Orthorhombic BeTa3Ga from first principles

The starting structure is that of Be2Ta3 (P4/mbm), with half of the Be replaced by Ga in one ordered arrangement.

We optimised the atoms and lattice with plane-wave PBEsol in VASP, keeping the symmetry. For comparison we relaxed it with the machine-learned potential PET-OMat-S.

Computing times, on virtual CPUs of a shared server
Method | k-points | One run
PBEsol (VASP) | 5×5×10 | 3.3 min on 1 CPU
PET-OMat-S | n/a | under 1 s on 1 CPU
One run is the wall time to compute the 10-atom cell from scratch, at fixed geometry with those k-points, plus any analysis of its bands, orbitals and charges, which differs between methods.

The density of states is a broadened average over interpolated bands, and can be 20% or more from the value at the Fermi level itself. The k-mesh alone can make changes of about 3% in the density of states, so its trend here is hardly resolved.

The crystal is orthorhombic, Cmmm (No. 65), with a = 9.450 Å, b = 9.452 Å, c = 3.363 Å. Its sites are Be 4h (0.386, 0, 1/2); Ga 4j (0, 0.125, 1/2); Ta 4f (1/4, 1/4, 1/2), 4i (0, 0.336, 0), 4g (0.194, 0, 0).

At 0 K, PET-OMat-S finds no imaginary vibration in a supercell of 20 atoms.

Method | Formation energy (eV/atom) | Volume per atom (Å³) | Bulk modulus (GPa) | Density of states within 0.4 eV of E_F (states/eV per atom)
PBEsol | −0.259 | 15.02 | n/a | 0.52
PET-OMat-S | −0.233 | 15.53 | 173 | n/a

It has no band gap in PBEsol, and the states at the Fermi level are mainly Ta d.